Relaxed structures: Sn4GeTe5

One point defect at a time was put into Sn4GeTe5: Sn vacancy (site 2 of 2); Sn-on-Te antisite (site 3 of 3); O interstitial. The perfect cell has 30 atoms. Its lattice was held, and the atoms relaxed.

Sn4GeTe5 (C2/m), relaxed in optB88-vdW (SIESTA):
{"group": "C2/m", "cell": {"a": 7.808, "b": 4.508, "c": 18.632, "beta": 98.03}, "sites": [["Ge", "2a", 0, 0, 0], ["Sn", "4i", 0.1025, 0.5, 0.8077], ["Sn", "4i", 0.2008, 0, 0.6025], ["Te", "2d", 0, 0.5, 0.5], ["Te", "4i", 0.0985, 0, 0.2951], ["Te", "4i", 0.1966, 0.5, 0.0897]]}

A neutral Sn vacancy (site 2 of 2) in Sn4GeTe5 (C2/m), 30-atom cell, relaxed in r2SCAN (our DFT code):
29
Lattice="-6.6681 -3.8498 0 0 7.6996 0 -2.2227 -1.2833 -18.1922" pbc="T T T"
Ge -8.634 -4.985 -18.136
Ge -6.722 -1.007 -18.081
Ge -4.233 2.382 -18.081
Te -6.69 -3.862 -16.487
Te -4.534 0.039 -16.494
Te -2.233 3.753 -16.494
Sn -2.107 1.308 -14.694
Sn -6.588 1.371 -14.694
Te -6.714 -1.321 -12.798
Te -2.286 -1.32 -12.791
Te -4.501 2.546 -12.798
Sn -6.736 -3.889 -11.095
Sn -4.398 0.059 -11.054
Sn -2.148 3.861 -11.054
Te -4.515 -2.607 -9.066
Te -6.728 1.242 -9.081
Te -2.289 1.252 -9.081
Sn -6.621 -1.286 -7.294
Sn -2.244 -1.296 -7.27
Sn -4.424 2.609 -7.294
Te -6.755 -3.9 -5.371
Te -4.502 -0.037 -5.387
Te -2.283 3.819 -5.387
Sn -4.312 -2.489 -3.574
Sn -2.165 1.204 -3.471
Sn -6.708 1.373 -3.471
Te -2.284 -1.319 -1.724
Te -6.699 -1.365 -1.625
Te -4.532 2.58 -1.625

A neutral Sn vacancy (site 2 of 2) in Sn4GeTe5 (C2/m), 30-atom cell, relaxed in PBEsol (our DFT code):
29
Lattice="-6.5807 -3.7994 0 0 7.5987 0 -2.1936 -1.2665 -17.9708" pbc="T T T"
Ge -8.637 -4.987 -17.876
Ge -6.676 -1.191 -17.877
Ge -4.369 2.412 -17.877
Te -6.58 -3.799 -16.319
Te -4.397 0.018 -16.328
Te -2.183 3.782 -16.328
Sn -6.577 1.27 -14.517
Sn -2.188 1.268 -14.517
Te -6.573 -1.274 -12.674
Te -2.225 -1.284 -12.691
Te -4.39 2.544 -12.674
Sn -6.647 -3.838 -10.938
Sn -4.388 0.056 -10.925
Sn -2.145 3.771 -10.925
Te -4.394 -2.537 -8.981
Te -6.589 1.265 -8.987
Te -2.199 1.26 -8.987
Sn -6.554 -1.285 -7.188
Sn -2.216 -1.279 -7.166
Sn -4.39 2.565 -7.188
Te -6.59 -3.805 -5.304
Te -4.394 0.001 -5.305
Te -2.196 3.793 -5.305
Sn -4.332 -2.501 -3.445
Sn -2.183 1.211 -3.424
Sn -6.623 1.304 -3.424
Te -6.577 -1.272 -1.599
Te -2.204 -1.273 -1.629
Te -4.391 2.539 -1.599

A neutral Sn-on-Te antisite (site 3 of 3) in Sn4GeTe5 (C2/m), 30-atom cell, relaxed in r2SCAN (our DFT code):
30
Lattice="-6.6681 -3.8498 0 0 7.6996 0 -2.2227 -1.2833 -18.1922" pbc="T T T"
Te -4.543 -0.035 -16.469
Te -6.747 3.783 -16.469
Te -2.248 3.835 -16.459
Sn -6.682 1.275 -14.786
Sn -2.209 1.302 -14.811
Sn -4.423 5.135 -14.811
Te -6.74 -1.34 -12.731
Te -2.308 -1.317 -12.731
Te -4.494 2.539 -12.713
Sn -4.454 0.001 -11.016
Sn -6.672 3.842 -11.016
Sn -2.241 3.839 -11.023
Te -6.712 1.258 -8.998
Te -2.269 1.259 -8.994
Te -4.489 5.105 -8.994
Sn -6.636 -1.269 -7.276
Sn -2.194 -1.263 -7.276
Sn -4.441 2.569 -7.21
Te -6.703 -3.855 -5.296
Te -4.467 -0.027 -5.296
Te -2.221 3.851 -5.297
Sn -6.492 1.385 -3.538
Sn -2.252 1.397 -3.494
Sn -4.361 5.051 -3.494
Te -6.692 -1.291 -1.592
Sn -4.422 2.58 -1.581
Te -2.241 6.4 -1.592
Ge -2.209 3.858 -0.279
Ge -4.319 0.144 -0.176
Ge -6.48 3.888 -0.176

A neutral Sn-on-Te antisite (site 3 of 3) in Sn4GeTe5 (C2/m), 30-atom cell, relaxed in PBEsol (our DFT code):
30
Lattice="-6.5807 -3.7994 0 0 7.5987 0 -2.1936 -1.2665 -17.9708" pbc="T T T"
Te -4.418 0.003 -16.346
Te -6.594 3.771 -16.346
Te -2.184 3.805 -16.337
Sn -4.391 -2.533 -14.577
Sn -6.574 1.27 -14.601
Sn -2.196 1.263 -14.577
Te -6.586 -1.285 -12.653
Te -2.212 -1.262 -12.653
Te -4.385 2.534 -12.652
Sn -4.388 0.004 -10.849
Sn -6.578 3.797 -10.849
Sn -2.195 3.798 -10.845
Te -4.389 -2.534 -8.957
Te -6.586 1.264 -8.957
Te -2.195 1.265 -8.957
Sn -6.575 -1.263 -7.136
Sn -2.187 -1.263 -7.136
Sn -4.397 2.527 -7.078
Te -6.595 -3.79 -5.27
Te -4.386 -0.017 -5.27
Te -2.176 3.81 -5.275
Sn -6.484 1.322 -3.395
Sn -2.283 1.332 -3.391
Sn -4.376 4.956 -3.391
Te -6.584 -1.265 -1.591
Sn -4.38 2.537 -1.561
Te -2.194 6.329 -1.591
Ge -4.389 0.108 -0.121
Ge -6.489 3.744 -0.121
Ge -2.25 3.767 -0.12

A neutral Sn-on-Te antisite (site 3 of 3) in Sn4GeTe5 (C2/m), 30-atom cell, relaxed in optB88-vdW (SIESTA):
30
Lattice="-6.7623 -3.9042 0 0 7.8084 0 -2.2541 -1.3014 -18.4493" pbc="T T T"
Te -4.573 -0.019 -16.726
Te -6.811 3.857 -16.726
Te -2.271 3.894 -16.722
Sn -6.757 1.304 -14.978
Sn -2.247 1.307 -15.006
Sn -4.5 5.209 -15.006
Te -6.807 -1.344 -12.936
Te -2.313 -1.319 -12.936
Te -4.534 2.588 -12.926
Sn -4.516 0 -11.166
Sn -6.766 3.897 -11.166
Sn -2.262 3.9 -11.169
Te -6.788 1.287 -9.149
Te -2.288 1.293 -9.148
Te -4.533 5.18 -9.148
Sn -6.74 -1.294 -7.368
Sn -2.236 -1.286 -7.368
Sn -4.508 2.603 -7.315
Te -6.795 -3.899 -5.376
Te -4.52 -0.031 -5.376
Te -2.237 3.914 -5.387
Sn -6.632 1.377 -3.557
Sn -2.303 1.389 -3.536
Sn -4.457 5.12 -3.536
Te -6.772 -1.302 -1.612
Sn -4.49 2.613 -1.581
Te -2.26 6.499 -1.612
Ge -4.449 0.108 -0.159
Ge -6.639 3.902 -0.159
Ge -2.241 3.912 -0.215

A neutral O interstitial in Sn4GeTe5 (C2/m), 30-atom cell, relaxed in r2SCAN (our DFT code):
31
Lattice="-6.6681 -3.8498 0 0 7.6996 0 -2.2227 -1.2833 -18.1922" pbc="T T T"
Te -6.67 -3.811 -16.411
Te -4.413 -0.021 -16.411
Te -2.237 3.842 -16.421
Sn -2.245 1.298 -14.7
Sn -4.444 5.106 -14.7
Sn -6.648 1.295 -14.635
Te -6.665 -1.263 -12.788
Te -4.458 2.559 -12.773
Te -2.203 6.409 -12.788
Sn -6.701 -3.838 -10.969
Sn -4.451 -0.034 -10.969
Sn -2.185 3.872 -10.973
Te -6.644 1.297 -9.175
Te -2.247 1.296 -9.162
Te -4.447 5.106 -9.162
Sn -6.673 -1.293 -7.427
Sn -2.234 -1.282 -7.427
Sn -4.442 2.569 -6.691
Te -6.941 -3.688 -5.503
Te -4.442 -0.317 -5.503
Te -1.947 4.009 -5.496
O -4.456 2.561 -4.432
Sn -2.644 1.523 -3.664
Sn -4.448 4.648 -3.664
Sn -6.262 1.518 -3.648
Te -6.664 -1.279 -1.568
Te -2.217 6.417 -1.568
Te -4.443 2.568 -1.288
Ge -4.447 -0.246 -0.037
Ge -0.213 0.121 -0.037
Ge -2.009 3.973 -0.033

A neutral O interstitial in Sn4GeTe5 (C2/m), 30-atom cell, relaxed in PBEsol (our DFT code):
31
Lattice="-6.5807 -3.7994 0 0 7.5987 0 -2.1936 -1.2665 -17.9708" pbc="T T T"
Te -6.586 -3.795 -16.277
Te -4.385 -0.007 -16.277
Te -2.182 3.806 -16.283
Sn -6.56 1.279 -14.472
Sn -2.22 1.28 -14.53
Sn -4.388 5.036 -14.53
Te -6.577 -1.261 -12.669
Te -2.187 6.332 -12.669
Te -4.385 2.534 -12.629
Sn -6.62 -3.78 -10.827
Sn -4.39 -0.044 -10.827
Sn -2.147 3.826 -10.828
Te -6.526 1.298 -9.042
Te -2.242 1.296 -9.042
Te -4.385 5.009 -9.042
Sn -6.581 -1.269 -7.31
Sn -2.196 -1.265 -7.31
Sn -4.383 2.535 -6.612
Te -6.864 -3.628 -5.41
Te -4.38 -0.331 -5.41
Te -1.907 3.965 -5.413
O -4.396 2.528 -4.348
Sn -6.222 1.474 -3.557
Sn -2.567 1.477 -3.566
Sn -4.391 4.637 -3.566
Te -6.581 -1.264 -1.605
Te -2.192 6.331 -1.605
Te -4.388 2.532 -1.24
Ge -4.39 -0.193 -0.033
Ge -0.168 0.094 -0.033
Ge -2.034 3.892 -0.021
